Orthorhombic FeCu4CoAl6 from first principles

This crystal was derived from Fe5CoAl6 (Cmmm) by replacing 80% of the Fe by Ru in an ordered pattern, then replacing Ru by Cu.

PBEsol: plane-wave DFT (our DFT code), gave the structure
HSE06: hybrid DFT (our DFT code), relaxed for itself
PET-OMat-S: machine-learned potential, relaxed for itself

Computing times, on virtual CPUs of a shared AMD EPYC server
Method | k-points | One run
PBEsol (our DFT code) | 8×8×6 | 1.9 min on 1 CPU
r2SCAN (VASP) | 8×8×6 | not given
HSE06 (our DFT code) | 8×8×6 | 2.3 min on 8 CPUs
PET-OMat-S | n/a | under 1 s on 1 CPU
PBEsol+DMFT (w2dynamics) | 10×6×10 | not given
One run is the wall time to compute the 12-atom cell from scratch, at fixed geometry with those k-points, plus any analysis of its bands, orbitals and charges, which differs between methods. DMFT's k-points and times are for primitive cells, which can have fewer atoms, and one run covers its bands and all the iterations of its loop.

The properties listed below are for a state with no moment on Co or Fe. Bulk FeCu4CoAl6 was computed without spin, since parallel spins gain little or nothing in it. At its relaxed geometry under PBEsol, an antiparallel start keeps its moments and ends about 10 meV per magnetic atom lower, which may be the k-mesh's error, so whether it is magnetic is left open. HSE06 tends to make a metal's bands too wide and its moments too large, so a GGA is often nearer to measurement. The density of states is a broadened average over interpolated bands, and can be 20% or more from the value at the Fermi level itself.

The crystal is orthorhombic (Amm2). Its primitive cell in extended XYZ format, in Å:
12
Lattice="2.0633 -6.2817 0 2.0633 6.2817 0 0 0 5.7031" pbc="T T T"
Al 2.063 0.053 1.418
Al 2.063 0.053 4.285
Al 2.063 -4.238 1.428
Al 2.063 4.186 4.287
Al 2.063 4.186 1.416
Al 2.063 -4.238 4.275
Cu 2.063 -6.225 0
Cu 2.063 -2.214 0
Cu 2.063 -1.972 2.852
Cu 2.063 2.068 2.852
Fe 2.063 2.141 0
Co 2.063 6.2 2.852

Method | Formation energy (eV/atom) | Volume per atom (Å³) | Bulk modulus (GPa) | Density of states within 0.4 eV of E_F (states/eV per atom)
PBEsol | −0.314 | 12.32 | n/a | 0.42
HSE06 | −0.148 | 12.45 | n/a | 0.27
PET-OMat-S | −0.295 | 12.73 | 130 | n/a

It has no band gap in PBEsol. It has none in HSE06 either. Dynamical mean-field theory (PBEsol+DMFT in w2dynamics; U = 7.3 eV and J = 0.88 eV on Co d; U = 6.6 eV and J = 0.82 eV on Fe d) describes the paramagnet at 600 K. Such results depend on U and J. The paramagnet is a Fermi liquid. It has a mass enhancement of 1.6 and no large unscreened d moment.

At 0 K, PET-OMat-S finds no imaginary vibration at the zone centre.